Relaxed structures: Nb3Pt

In Nb3Pt, one Nb atom in 24 was replaced by Ti, Zr or Ta. All runs used one cell of 32 atoms, in which the atoms and the lattice relaxed.

Ti substituting for Nb in Nb3Pt (Pm-3n), 1 in 24, relaxed in PBEsol (VASP):
{"group": "I-4m2", "cell": {"a": 10.248, "c": 10.236}, "sites": [["Nb", "2a", 0, 0, 0], ["Nb", "2b", 0, 0, 0.5], ["Nb", "2c", 0, 0.5, 0.25], ["Nb", "4e", 0, 0, 0.2497], ["Nb", "4f", 0, 0.5, 0.5006], ["Nb", "16j", 0.1248, 0.2504, 0.6247], ["Nb", "16j", 0.125, 0.2497, 0.124], ["Pt", "8i", 0, 0.2499, 0.3742], ["Pt", "8i", 0, 0.2522, 0.8721], ["Ti", "2d", 0, 0.5, 0.75]]}

Zr substituting for Nb in Nb3Pt (Pm-3n), 1 in 24, relaxed in PBEsol (VASP):
{"group": "I-4m2", "cell": {"a": 10.274, "c": 10.284}, "sites": [["Nb", "2b", 0, 0, 0.5], ["Nb", "2c", 0, 0.5, 0.25], ["Nb", "2d", 0, 0.5, 0.75], ["Nb", "4e", 0, 0, 0.2553], ["Nb", "4f", 0, 0.5, 0.5004], ["Nb", "16j", 0.1248, 0.2502, 0.6262], ["Nb", "16j", 0.1253, 0.2521, 0.1266], ["Pt", "8i", 0, 0.2496, 0.377], ["Pt", "8i", 0, 0.2507, 0.8763], ["Zr", "2a", 0, 0, 0]]}

Ta substituting for Nb in Nb3Pt (Pm-3n), 1 in 24, relaxed in PBEsol (VASP):
{"group": "I-4m2", "cell": {"a": 10.25, "c": 10.268}, "sites": [["Nb", "2b", 0, 0, 0.5], ["Nb", "2c", 0, 0.5, 0.25], ["Nb", "2d", 0, 0.5, 0.75], ["Nb", "4e", 0, 0, 0.2522], ["Nb", "4f", 0, 0.5, 0.5002], ["Nb", "16j", 0.1248, 0.2502, 0.1253], ["Nb", "16j", 0.125, 0.2507, 0.6253], ["Pt", "8i", 0, 0.2484, 0.8759], ["Pt", "8i", 0, 0.2496, 0.3754], ["Ta", "2a", 0, 0, 0]]}

Ta substituting for Nb in Nb3Pt (Pm-3n), 1 in 24, relaxed in r2SCAN (VASP):
{"group": "I-4m2", "cell": {"a": 10.334, "c": 10.349}, "sites": [["Nb", "2b", 0, 0, 0.5], ["Nb", "2c", 0, 0.5, 0.25], ["Nb", "2d", 0, 0.5, 0.75], ["Nb", "4e", 0, 0, 0.2525], ["Nb", "4f", 0, 0.5, 0.5001], ["Nb", "16j", 0.1248, 0.2507, 0.1255], ["Nb", "16j", 0.1251, 0.2515, 0.6257], ["Pt", "8i", 0, 0.2471, 0.8767], ["Pt", "8i", 0, 0.2484, 0.3759], ["Ta", "2a", 0, 0, 0]]}
